Relaxed structures: SnZnSSe

In SnZnSSe, every Sn atom was replaced by Ge, Cd or Pb. Each began in the structure of SnZnSSe, and the atoms and the lattice relaxed within its symmetry.

SnZnSSe (P-6m2), unstable to distortion according to a learned potential, relaxed in rev-vdW-DF2 (VASP):
{"group": "P-6m2", "cell": {"a": 3.974, "c": 17.402}, "sites": [["S", "2i", "2/3", "1/3", 0.1975], ["Se", "2h", "1/3", "2/3", 0.3724], ["Sn", "2g", 0, 0, 0.1194], ["Zn", "2i", "2/3", "1/3", 0.3996]]}

SnZnSSe (P-6m2), unstable to distortion according to a learned potential, relaxed in optB88-vdW (CP2K):
{"group": "P-6m2", "cell": {"a": 4.024, "c": 17.432}, "sites": [["S", "2i", "2/3", "1/3", 0.1985], ["Se", "2h", "1/3", "2/3", 0.3713], ["Sn", "2g", 0, 0, 0.1199], ["Zn", "2i", "2/3", "1/3", 0.3987]]}

CdZnSSe (P-6m2), unstable to distortion according to a learned potential, relaxed in rev-vdW-DF2 (VASP):
{"group": "P-6m2", "cell": {"a": 4.139, "c": 14.237}, "sites": [["Cd", "2g", 0, 0, 0.1716], ["S", "2i", "2/3", "1/3", 0.1286], ["Se", "2h", "1/3", "2/3", 0.3639], ["Zn", "2i", "2/3", "1/3", 0.3168]]}

CdZnSSe (P-6m2), unstable to distortion according to a learned potential, relaxed in optB88-vdW (CP2K):
{"group": "P-6m2", "cell": {"a": 4.176, "c": 14.32}, "sites": [["Cd", "2g", 0, 0, 0.1687], ["S", "2i", "2/3", "1/3", 0.1273], ["Se", "2h", "1/3", "2/3", 0.3645], ["Zn", "2i", "2/3", "1/3", 0.3175]]}

PbZnSSe (P-6m2), unstable to distortion according to a learned potential, relaxed in optB88-vdW (CP2K):
{"group": "P-6m2", "cell": {"a": 4.085, "c": 16.962}, "sites": [["Pb", "2g", 0, 0, 0.1189], ["S", "2i", "2/3", "1/3", 0.2025], ["Se", "2h", "1/3", "2/3", 0.3914], ["Zn", "2i", "2/3", "1/3", 0.3578]]}

GeZnSSe (P-6m2), held on the lattice of SnZnSSe, relaxed in rev-vdW-DF2 (VASP):
{"group": "P-6m2", "cell": {"a": 3.974, "c": 17.395}, "sites": [["Ge", "2g", 0, 0, 0.1015], ["S", "2i", "2/3", "1/3", 0.1675], ["Se", "2h", "1/3", "2/3", 0.357], ["Zn", "2i", "2/3", "1/3", 0.3835]]}

GeZnSSe (P-6m2), held on the lattice of SnZnSSe, relaxed in optB88-vdW (CP2K):
{"group": "P-6m2", "cell": {"a": 4.024, "c": 17.424}, "sites": [["Ge", "2g", 0, 0, 0.1019], ["S", "2i", "2/3", "1/3", 0.1681], ["Se", "2h", "1/3", "2/3", 0.3515], ["Zn", "2i", "2/3", "1/3", 0.3782]]}
